Relaxed structures: BeO2

In BeO2, a fraction x of the O atoms was replaced by Se. Every composition used one cell of 12 atoms with 8 of these sites, and the atoms and the lattice relaxed.

Be4SeO7 (R3), unstable to distortion according to a learned potential, relaxed in PBEsol (VASP):
{"group": "R3", "cell": {"a": 6.477, "c": 8.223}, "sites": [["Be", "3a", 0, 0, 0.9823], ["Be", "9b", 0.1816, 0.7862, 0.3694], ["O", "3a", 0, 0, 0.6095], ["O", "9b", 0.0284, 0.2463, 0.8594], ["O", "9b", 0.1147, 0.7316, 0.7807], ["Se", "3a", 0, 0, 0.38]]}

Be4SeO7 (R3), unstable to distortion according to a learned potential, relaxed in r2SCAN (VASP):
{"group": "R3", "cell": {"a": 6.512, "c": 8.307}, "sites": [["Be", "3a", 0, 0, 0.978], ["Be", "9b", 0.1806, 0.7838, 0.3726], ["O", "3a", 0, 0, 0.6094], ["O", "9b", 0.0281, 0.2435, 0.8581], ["O", "9b", 0.1146, 0.7332, 0.7792], ["Se", "3a", 0, 0, 0.3829]]}

BeSeO (P213), unstable to distortion according to a learned potential, relaxed in PBEsol (VASP):
{"group": "P2_13", "cell": {"a": 5.123}, "sites": [["Be", "4a", 0.0399, 0.0399, 0.0399], ["O", "4a", 0.1015, 0.8985, 0.3985], ["Se", "4a", 0.1119, 0.6119, 0.8881]]}

BeSeO (P213), unstable to distortion according to a learned potential, relaxed in r2SCAN (VASP):
{"group": "P2_13", "cell": {"a": 5.169}, "sites": [["Be", "4a", 0.0328, 0.0328, 0.0328], ["O", "4a", 0.0997, 0.9003, 0.4003], ["Se", "4a", 0.1088, 0.6088, 0.8912]]}

BeSe2 (Pa-3), relaxed in HSE06 (VASP):
{"group": "Pa-3", "cell": {"a": 5.894}, "sites": [["Be", "4a", 0, 0, 0], ["Se", "8c", 0.1148, 0.6148, 0.8852]]}

BeSe2 (Pa-3), relaxed in PBEsol (VASP):
{"group": "Pa-3", "cell": {"a": 5.864}, "sites": [["Be", "4a", 0, 0, 0], ["Se", "8c", 0.1172, 0.6172, 0.8828]]}
